CaZnAsI (R3m)

This crystal was derived from MgZnNCl (R3m; itself made from MgO by substitution) by replacing Cl by I, then replacing Mg by Ca, then replacing N by As.

How was it computed?
We optimised the atoms and lattice with plane-wave PBE in our DFT code, keeping the symmetry. We then ran the hybrid HSE06@PBE (GPAW) on the result. For comparison we relaxed it with PW91+U (VASP; U = 5 eV on Zn d) and the machine-learned potential PET-MAD-S 1.6+D3(BJ).

Computing times, on virtual CPUs of a shared Intel Xeon (Granite Rapids) server
Method | k-points | One run
PBE (our DFT code) | 9×9×9 | 33 s on 1 CPU
PW91+U (VASP) | 9×9×9 | not given
r2SCAN+SOC (our DFT code) | 9×9×9 | 14 min on 2 CPUs
HSE06@PBE (GPAW) | 5×5×5 | not given
PET-MAD-S 1.6+D3(BJ) | n/a | under 1 s on 1 CPU
One run is the wall time to compute the 4-atom cell from scratch, at fixed geometry with those k-points, plus any analysis of its bands, orbitals and charges, which differs between methods.

Spin-orbit coupling is left out of the properties listed below, though the crystal holds I. The formation energy's elemental references include the I2 molecule.

Where are the atoms?
Trigonal, R3m (No. 160, hexagonal axes), with a = 4.222 Å, c = 24.469 Å
As 3a (0, 0, 0.7635)
Ca 3a (0, 0, 0.0177)
I 3a (0, 0, 0.2722)
Zn 3a (0, 0, 0.4466)

What is known of its stability?
At 0 K, PBE finds almost no stiffness against one strain, though local-orbital PBE in the program CP2K finds no imaginary vibration at the zone centre.

What does the calculation predict?
Property | Method and value
Band gap (eV) | PBE gives 1.08, HSE06@PBE gives 1.83, PW91+U gives 1.25
Formation energy (eV/atom) | PBE gives −0.962, PET-MAD-S 1.6+D3(BJ) gives −1.165
Volume per atom (Å³) | PBE gives 31.47, PW91+U gives 30.87, PET-MAD-S 1.6+D3(BJ) gives 27.43
Bulk modulus (GPa) | PET-MAD-S 1.6+D3(BJ) gives 29
Shear modulus (GPa) | PET-MAD-S 1.6+D3(BJ) gives 13
Highest TO phonon at Γ (cm⁻¹) | PBE gives 219, PET-MAD-S 1.6+D3(BJ) gives 226

In PBE the gap is direct; the valence edge is mainly As p; the conduction edge is mainly Zn s and As s.